Trigonal Sb4S3 from first principles

Sb4S3 was built from Bi4S3 (R-3m) by replacing Bi by Sb.

How was it computed?
We optimised the atoms and lattice with plane-wave r2SCAN+rVV10 in VASP, keeping the symmetry. For comparison we relaxed it with rev-vdW-DF2 (VASP).

Computing times, on virtual CPUs of a shared Intel Xeon server
Method | k-points | One run
r2SCAN+rVV10 (VASP) | 11×11×11 | 4.1 min on 4 CPUs
rev-vdW-DF2 (VASP) | 11×11×11 | 3.1 min on 2 CPUs
r2SCAN (VASP) | 11×11×11 | 4.8 min on 2 CPUs
HLE17 (VASP) | 11×11×11 | 7.2 min on 2 CPUs
One run is the wall time to compute the 7-atom cell from scratch, at fixed geometry with those k-points, plus any analysis of its bands, orbitals and charges, which differs between methods.

A machine-learned potential finds that this structure, once disturbed, distorts and gains at least 6 meV per atom. The formation energy's elemental references include the S8 molecule.

What does the calculation predict?
Formation energy (eV/atom): r2SCAN+rVV10 gives −0.192, rev-vdW-DF2 gives −0.234
Volume per atom (Å³): r2SCAN+rVV10 gives 26.45, rev-vdW-DF2 gives 26.06
Highest TO phonon at Γ (cm⁻¹): rev-vdW-DF2 gives 250

It has no band gap in r2SCAN+rVV10.

What is known of its stability?
At 0 K, rev-vdW-DF2 finds no imaginary vibration at the zone centre.

Where are the atoms?
Trigonal, R-3m (No. 166, hexagonal axes), with a = 4.022 Å, c = 39.656 Å
S 3a (0, 0, 0), 6c (0, 0, 0.4116)
Sb 6c (0, 0, 0.1460), 6c (0, 0, 0.2898)